Relaxed structures: InGa2AlSb4

Biaxial strain was applied to InGa2AlSb4 in the (0001) plane. Positive strain is tensile. Indices refer to the conventional cell of the ordered crystal (R3m). The atoms and the rest of the lattice relaxed, so that the only stress is the imposed one.

InGa2AlSb4 (R3m), relaxed in r2SCAN (VASP):
{"group": "R3m", "cell": {"a": 4.419, "c": 43.391}, "sites": [["Al", "3a", 0, 0, 0.9977], ["Ga", "3a", 0, 0, 0.2498], ["Ga", "3a", 0, 0, 0.5021], ["In", "3a", 0, 0, 0.7507], ["Sb", "3a", 0, 0, 0.0592], ["Sb", "3a", 0, 0, 0.3112], ["Sb", "3a", 0, 0, 0.5634], ["Sb", "3a", 0, 0, 0.8158]]}

InGa2AlSb4 (R3m), -3% biaxial strain in the (0001) plane, relaxed in r2SCAN (VASP):
{"group": "R3m", "cell": {"a": 4.287, "c": 44.064}, "sites": [["Al", "3a", 0, 0, 0.9981], ["Ga", "3a", 0, 0, 0.2502], ["Ga", "3a", 0, 0, 0.5028], ["In", "3a", 0, 0, 0.7516], ["Sb", "3a", 0, 0, 0.0584], ["Sb", "3a", 0, 0, 0.3105], ["Sb", "3a", 0, 0, 0.563], ["Sb", "3a", 0, 0, 0.8155]]}

InGa2AlSb4 (R3m), -3% biaxial strain in the (0001) plane, relaxed in PBEsol (VASP):
{"group": "R3m", "cell": {"a": 4.271, "c": 43.949}, "sites": [["Al", "3a", 0, 0, 0.0018], ["Ga", "3a", 0, 0, 0.4973], ["Ga", "3a", 0, 0, 0.7499], ["In", "3a", 0, 0, 0.2483], ["Sb", "3a", 0, 0, 0.1845], ["Sb", "3a", 0, 0, 0.4371], ["Sb", "3a", 0, 0, 0.6897], ["Sb", "3a", 0, 0, 0.9415]]}

InGa2AlSb4 (R3m), -1.5% biaxial strain in the (0001) plane, relaxed in r2SCAN (VASP):
{"group": "R3m", "cell": {"a": 4.353, "c": 43.723}, "sites": [["Al", "3a", 0, 0, 0.0021], ["Ga", "3a", 0, 0, 0.4975], ["Ga", "3a", 0, 0, 0.75], ["In", "3a", 0, 0, 0.2489], ["Sb", "3a", 0, 0, 0.1844], ["Sb", "3a", 0, 0, 0.4368], ["Sb", "3a", 0, 0, 0.6891], ["Sb", "3a", 0, 0, 0.9412]]}

InGa2AlSb4 (R3m), -1.5% biaxial strain in the (0001) plane, relaxed in PBEsol (VASP):
{"group": "R3m", "cell": {"a": 4.337, "c": 43.576}, "sites": [["Al", "3a", 0, 0, 0.0021], ["Ga", "3a", 0, 0, 0.4976], ["Ga", "3a", 0, 0, 0.7501], ["In", "3a", 0, 0, 0.2487], ["Sb", "3a", 0, 0, 0.1844], ["Sb", "3a", 0, 0, 0.4369], ["Sb", "3a", 0, 0, 0.6892], ["Sb", "3a", 0, 0, 0.9411]]}

InGa2AlSb4 (R3m), +1.5% biaxial strain in the (0001) plane, relaxed in r2SCAN (VASP):
{"group": "R3m", "cell": {"a": 4.486, "c": 43.08}, "sites": [["Al", "3a", 0, 0, 0.0024], ["Ga", "3a", 0, 0, 0.4981], ["Ga", "3a", 0, 0, 0.7504], ["In", "3a", 0, 0, 0.2497], ["Sb", "3a", 0, 0, 0.184], ["Sb", "3a", 0, 0, 0.4364], ["Sb", "3a", 0, 0, 0.6884], ["Sb", "3a", 0, 0, 0.9405]]}

InGa2AlSb4 (R3m), +1.5% biaxial strain in the (0001) plane, relaxed in PBEsol (VASP):
{"group": "R3m", "cell": {"a": 4.469, "c": 42.865}, "sites": [["Al", "3a", 0, 0, 0.9975], ["Ga", "3a", 0, 0, 0.2494], ["Ga", "3a", 0, 0, 0.5018], ["In", "3a", 0, 0, 0.7504], ["Sb", "3a", 0, 0, 0.0597], ["Sb", "3a", 0, 0, 0.3115], ["Sb", "3a", 0, 0, 0.5637], ["Sb", "3a", 0, 0, 0.816]]}

InGa2AlSb4 (R3m), +3% biaxial strain in the (0001) plane, relaxed in r2SCAN (VASP):
{"group": "R3m", "cell": {"a": 4.552, "c": 42.78}, "sites": [["Al", "3a", 0, 0, 0.9974], ["Ga", "3a", 0, 0, 0.2494], ["Ga", "3a", 0, 0, 0.5015], ["In", "3a", 0, 0, 0.7499], ["Sb", "3a", 0, 0, 0.0599], ["Sb", "3a", 0, 0, 0.3119], ["Sb", "3a", 0, 0, 0.5638], ["Sb", "3a", 0, 0, 0.8161]]}

InGa2AlSb4 (R3m), +3% biaxial strain in the (0001) plane, relaxed in PBEsol (VASP):
{"group": "R3m", "cell": {"a": 4.535, "c": 42.508}, "sites": [["Al", "3a", 0, 0, 0.9972], ["Ga", "3a", 0, 0, 0.2491], ["Ga", "3a", 0, 0, 0.5015], ["In", "3a", 0, 0, 0.7501], ["Sb", "3a", 0, 0, 0.06], ["Sb", "3a", 0, 0, 0.3118], ["Sb", "3a", 0, 0, 0.564], ["Sb", "3a", 0, 0, 0.8163]]}

InGa2AlSb4 (R3m), +3% biaxial strain in the (0001) plane, other dimensions held, relaxed in r2SCAN (VASP):
{"group": "R3m", "cell": {"a": 4.552, "c": 43.391}, "sites": [["Al", "3a", 0, 0, 0.9976], ["Ga", "3a", 0, 0, 0.2496], ["Ga", "3a", 0, 0, 0.5018], ["In", "3a", 0, 0, 0.75], ["Sb", "3a", 0, 0, 0.0597], ["Sb", "3a", 0, 0, 0.3117], ["Sb", "3a", 0, 0, 0.5637], ["Sb", "3a", 0, 0, 0.8159]]}

InGa2AlSb4 (R3m), +3% biaxial strain in the (0001) plane, other dimensions held, relaxed in PBEsol (VASP):
{"group": "R3m", "cell": {"a": 4.535, "c": 43.221}, "sites": [["Al", "3a", 0, 0, 0.9975], ["Ga", "3a", 0, 0, 0.2494], ["Ga", "3a", 0, 0, 0.5017], ["In", "3a", 0, 0, 0.7502], ["Sb", "3a", 0, 0, 0.0598], ["Sb", "3a", 0, 0, 0.3116], ["Sb", "3a", 0, 0, 0.5637], ["Sb", "3a", 0, 0, 0.816]]}
